Monoclinic TaNb6Ru7 from first principles

The starting structure is that of NbRu (Pm-3m), with 1/7 of the Nb replaced by Ta in one ordered arrangement.

How was it computed?
The geometry is from r2SCAN (our DFT code, 500 eV cutoff) under symmetry constraints. Single-point runs followed with the hybrid HSE06 (our DFT code). Values from PBEsol (our DFT code) follow a separate relaxation.

Computing times, on virtual CPUs of a shared AMD EPYC server
Method | k-points | One run
r2SCAN (our DFT code) | 8×6×8 | 2.6 min on 2 CPUs
r2SCAN (VASP) | 8×6×8 | not given
PBEsol (our DFT code) | 8×6×8 | 1.7 min on 2 CPUs
HSE06 (our DFT code) | 8×6×8 | 2.6 min on 16 CPUs
One run is the wall time to compute the 14-atom cell from scratch, at fixed geometry with those k-points, plus any analysis of its bands, orbitals and charges, which differs between methods.

HSE06 tends to make a metal's bands too wide and its moments too large, so a GGA is often nearer to measurement. The density of states is a broadened average over interpolated bands, and can be 20% or more from the value at the Fermi level itself.

What does the calculation predict?
Property | Method and value
Formation energy (eV/atom) | r2SCAN gives −0.353, PBEsol gives −0.277
Volume per atom (Å³) | r2SCAN gives 15.83, PBEsol gives 15.52
Bulk modulus (GPa) | PBEsol gives 255
Density of states within 0.4 eV of E_F (states/eV per atom) | r2SCAN gives 0.47, HSE06 gives 0.26, PBEsol gives 0.57
Shear modulus (GPa) | PBEsol gives 99
Debye temperature from elasticity (K) | PBEsol gives 400

It has no band gap in r2SCAN, and the states at the Fermi level are mainly Nb d and Ru d. It has none in HSE06 either.

What is known of its stability?
At 0 K, PBEsol finds no imaginary vibration at the zone centre.

Where are the atoms?
data_TaNb6Ru7
_symmetry_space_group_name_H-M 'C2/m'
_symmetry_Int_Tables_number 12
_cell_length_a 18.571
_cell_length_b 4.387
_cell_length_c 5.457
_cell_angle_alpha 90
_cell_angle_beta 94.62
_cell_angle_gamma 90
loop_
_atom_site_label
_atom_site_fract_x
_atom_site_fract_y
_atom_site_fract_z
Nb1 0.2793 0 0.4012
Nb2 0.8456 0 0.1408
Nb3 0.5721 0 0.1838
Ru1 0.7036 0 0.0992
Ru2 0.1311 0 0.3677
Ru3 0.4321 0 0.314
Ru4 0 0 0
Ta1 0 0 0.5